Relaxed structures: Hf5Zr

In Hf5Zr, one Hf atom in 20 (site 2 of 3) was replaced by Sc, Ta or W. All runs used one cell of 24 atoms, in which the atoms and the lattice relaxed.

Hf5Zr (P-6m2), relaxed in PBEsol:
{"group": "P-6m2", "cell": {"a": 3.162, "c": 15.069}, "sites": [["Hf", "1d", "1/3", "2/3", 0.5], ["Hf", "2g", 0, 0, 0.3339], ["Hf", "2h", "1/3", "2/3", 0.1687], ["Zr", "1a", 0, 0, 0]]}

Sc substituting for Hf (site 2 of 3) in Hf5Zr (P-6m2), 1 in 20, relaxed in PBEsol:
{"group": "P3m1", "cell": {"a": 6.331, "c": 15.056}, "sites": [["Hf", "1a", 0, 0, 0.168], ["Hf", "1a", 0, 0, 0.5012], ["Hf", "1b", "1/3", "2/3", 0.3339], ["Hf", "1b", "1/3", "2/3", 0.6656], ["Hf", "3d", 0.0011, 0.5005, 0.8311], ["Hf", "3d", 0.3326, 0.1663, 0.3339], ["Hf", "3d", 0.3354, 0.1677, 0.6657], ["Hf", "3d", 0.5001, 0.0002, 0.169], ["Hf", "3d", 0.5001, 0.0003, 0.4999], ["Sc", "1a", 0, 0, 0.8316], ["Zr", "1b", "1/3", "2/3", 0.0002], ["Zr", "3d", 0.336, 0.168, 0.0003]]}

Ta substituting for Hf (site 2 of 3) in Hf5Zr (P-6m2), 1 in 20, relaxed in PBEsol:
{"group": "P3m1", "cell": {"a": 6.301, "c": 15.058}, "sites": [["Hf", "1a", 0, 0, 0.1676], ["Hf", "1a", 0, 0, 0.5004], ["Hf", "1b", "1/3", "2/3", 0.3341], ["Hf", "1b", "1/3", "2/3", 0.6663], ["Hf", "3d", 0.0025, 0.5013, 0.8317], ["Hf", "3d", 0.3296, 0.1648, 0.6682], ["Hf", "3d", 0.3337, 0.1668, 0.3338], ["Hf", "3d", 0.5002, 0.0005, 0.5005], ["Hf", "3d", 0.5003, 0.0005, 0.1683], ["Ta", "1a", 0, 0, 0.8303], ["Zr", "1b", "1/3", "2/3", 0.001], ["Zr", "3d", 0.3284, 0.1642, 0.9975]]}

W substituting for Hf (site 2 of 3) in Hf5Zr (P-6m2), 1 in 20, relaxed in PBEsol:
{"group": "P3m1", "cell": {"a": 6.281, "c": 15.054}, "sites": [["Hf", "1a", 0, 0, 0.1656], ["Hf", "1a", 0, 0, 0.5015], ["Hf", "1b", "1/3", "2/3", 0.3347], ["Hf", "1b", "1/3", "2/3", 0.6663], ["Hf", "3d", 0.0059, 0.503, 0.8322], ["Hf", "3d", 0.3271, 0.1635, 0.6698], ["Hf", "3d", 0.3334, 0.1667, 0.3338], ["Hf", "3d", 0.5005, 0.0011, 0.5011], ["Hf", "3d", 0.5011, 0.0021, 0.1686], ["W", "1a", 0, 0, 0.8272], ["Zr", "1b", "1/3", "2/3", 0.0042], ["Zr", "3d", 0.3247, 0.1624, 0.9948]]}
